Relaxed structures: RuNi

Biaxial strain was applied to RuNi in the (0001) plane. Positive strain is tensile. Indices refer to the conventional cell of the ordered crystal (R-3m). On the cubic axes of the simpler crystal in which Ni and Ru aren't told apart, (0001) is of the type {111}. The atoms and the rest of the lattice relaxed, so that the only stress is the imposed one.

RuNi (R-3m), -1% biaxial strain in the (0001) plane, relaxed in PBE (VASP):
{"group": "R-3m", "cell": {"a": 2.594, "c": 12.691}, "sites": [["Ni", "3a", 0, 0, 0], ["Ru", "3b", 0, 0, 0.5]]}

RuNi (R-3m), +1% biaxial strain in the (0001) plane, relaxed in PBE (VASP):
{"group": "R-3m", "cell": {"a": 2.646, "c": 12.541}, "sites": [["Ni", "3a", 0, 0, 0], ["Ru", "3b", 0, 0, 0.5]]}

RuNi (R-3m), +2% biaxial strain in the (0001) plane, relaxed in PBE (VASP):
{"group": "R-3m", "cell": {"a": 2.672, "c": 12.466}, "sites": [["Ni", "3a", 0, 0, 0], ["Ru", "3b", 0, 0, 0.5]]}

RuNi (R-3m), +2% biaxial strain in the (0001) plane, other dimensions held, relaxed in PBE (VASP):
{"group": "R-3m", "cell": {"a": 2.672, "c": 12.615}, "sites": [["Ni", "3a", 0, 0, 0], ["Ru", "3b", 0, 0, 0.5]]}
